Relaxed structures: SiGe5C6

The amount of Al in SiGe5C6 was varied, by putting it in place of one Ge atom (site 2 of 3) in cells of 36 and 12 atoms. In each cell the atoms and the lattice relaxed.

SiGe5C6 (P31m), relaxed in r2SCAN (VASP):
{"group": "P31m", "cell": {"a": 5.515, "c": 5.494}, "sites": [["C", "3c", 0, 0.669, 0.6444], ["C", "3c", 0, 0.6772, 0.3522], ["Ge", "1a", 0, 0, 0.7896], ["Ge", "2b", "1/3", "2/3", 0.2189], ["Ge", "2b", "1/3", "2/3", 0.7747], ["Si", "1a", 0, 0, 0.2336]]}

Al substituting for Ge (site 2 of 3) in SiGe5C6 (P31m), 6.67% Al, relaxed in r2SCAN (VASP):
{"group": "R3m", "cell": {"a": 9.541, "c": 16.544}, "sites": [["Al", "3a", 0, 0, 0.6284], ["C", "9b", 0.2147, 0.1073, 0.4354], ["C", "9b", 0.2157, 0.1079, 0.1041], ["C", "9b", 0.2166, 0.1083, 0.7717], ["C", "9b", 0.2208, 0.1104, 0.0079], ["C", "9b", 0.2213, 0.1106, 0.3401], ["C", "9b", 0.2222, 0.4444, 0.3429], ["Ge", "3a", 0, 0, 0.2917], ["Ge", "3a", 0, 0, 0.9591], ["Ge", "18c", 0.0017, 0.3343, 0.1494], ["Ge", "18c", 0.0026, 0.3348, 0.2973], ["Si", "3a", 0, 0, 0.1442], ["Si", "3a", 0, 0, 0.4791], ["Si", "3a", 0, 0, 0.8116]]}

Al substituting for Ge (site 2 of 3) in SiGe5C6 (P31m), 6.67% Al, relaxed in PBEsol (GPAW):
{"group": "R3m", "cell": {"a": 9.542, "c": 16.548}, "sites": [["Al", "3a", 0, 0, 0.9616], ["C", "9b", 0.2146, 0.1073, 0.768], ["C", "9b", 0.2158, 0.1079, 0.4368], ["C", "9b", 0.2167, 0.1083, 0.1046], ["C", "9b", 0.2208, 0.1104, 0.3418], ["C", "9b", 0.2213, 0.1107, 0.6738], ["C", "9b", 0.2222, 0.4444, 0.6771], ["Ge", "3a", 0, 0, 0.2925], ["Ge", "3a", 0, 0, 0.625], ["Ge", "18c", 0.0018, 0.3343, 0.4827], ["Ge", "18c", 0.0027, 0.3349, 0.6306], ["Si", "3a", 0, 0, 0.1451], ["Si", "3a", 0, 0, 0.4775], ["Si", "3a", 0, 0, 0.8124]]}

Al substituting for Ge (site 2 of 3) in SiGe5C6 (P31m), 20% Al, relaxed in r2SCAN (VASP):
{"group": "P31m", "cell": {"a": 5.499, "c": 5.564}, "sites": [["Al", "1a", 0, 0, 0.7833], ["C", "3c", 0, 0.6653, 0.6389], ["C", "3c", 0, 0.6756, 0.3619], ["Ge", "2b", "1/3", "2/3", 0.2182], ["Ge", "2b", "1/3", "2/3", 0.775], ["Si", "1a", 0, 0, 0.228]]}

Al substituting for Ge (site 2 of 3) in SiGe5C6 (P31m), 20% Al, relaxed in PBEsol (GPAW):
{"group": "P31m", "cell": {"a": 5.495, "c": 5.57}, "sites": [["Al", "1a", 0, 0, 0.7843], ["C", "3c", 0, 0.6654, 0.6371], ["C", "3c", 0, 0.6757, 0.3633], ["Ge", "2b", "1/3", "2/3", 0.218], ["Ge", "2b", "1/3", "2/3", 0.7753], ["Si", "1a", 0, 0, 0.2281]]}
